Crystal record: Zr4AgZn3 (P4/mmm)

Zr4AgZn3 was modelled from Zr4CuZn3 (P4/mmm) by replacing Cu by Ag.

r2SCAN: meta-GGA DFT (our DFT code), gave the structure
PBEsol: plane-wave DFT (our DFT code), relaxed for itself
PET-OMat-S: machine-learned potential, relaxed for itself
LDA (VWN): all-electron DFT (FLEUR), at the r2SCAN geometry

Computing times, on virtual CPUs of a shared AMD EPYC server
Method | k-points | One run
r2SCAN (our DFT code) | 11×11×3 | 46 s on 1 CPU
r2SCAN (GPAW) | 11×11×3 | not given
PBEsol (our DFT code) | 11×11×3 | 28 s on 1 CPU
LDA (VWN) (FLEUR) | 11×11×3 | not given
r2SCAN+SOC (our DFT code) | 11×11×3 | 62 s on 2 CPUs
HSE06 (our DFT code) | 9×9×3 | 32 s on 6 CPUs
HSEsol (our DFT code) | 9×9×3 | 31 s on 6 CPUs
PET-OMat-S | n/a | under 1 s on 1 CPU
One run is the wall time to compute the 8-atom cell from scratch, at fixed geometry with those k-points, plus any analysis of its bands, orbitals and charges, which differs between methods.

The density of states is a broadened average over interpolated bands, and can be 20% or more from the value at the Fermi level itself.

The crystal is tetragonal (P4/mmm). Its primitive cell in extended XYZ format, in Å:
8
Lattice="3.2949 0 0 0 3.2949 0 0 0 13.839" pbc="T T T"
Ag 1.647 1.647 0
Zn 1.647 1.647 6.919
Zn 1.647 1.647 3.536
Zn 1.647 1.647 10.303
Zr 0 0 1.871
Zr 0 0 11.968
Zr 0 0 5.243
Zr 0 0 8.596

Property | r2SCAN | PBEsol | PET-OMat-S | LDA (VWN)
Formation energy (eV/atom) | −0.236 | −0.231 | −0.221 | n/a
Volume per atom (Å³) | 18.78 | 18.24 | 19.04 | n/a
Bulk modulus (GPa) | n/a | 118 | 103 | n/a
Density of states at E_F (states/eV per atom) | 0.50 | 0.56 | n/a | 0.59
Shear modulus (GPa) | n/a | 37 | 34 | n/a
Debye temperature from elasticity (K) | n/a | 279 | 270 | n/a
Highest phonon at Γ (cm⁻¹) | n/a | 188 | 185 | n/a

It has no band gap in r2SCAN, and the states at the Fermi level are mainly Zr d. It has none in HSE06 or HSEsol either.

At 0 K, PET-OMat-S finds no imaginary vibration in a supercell of 32 atoms.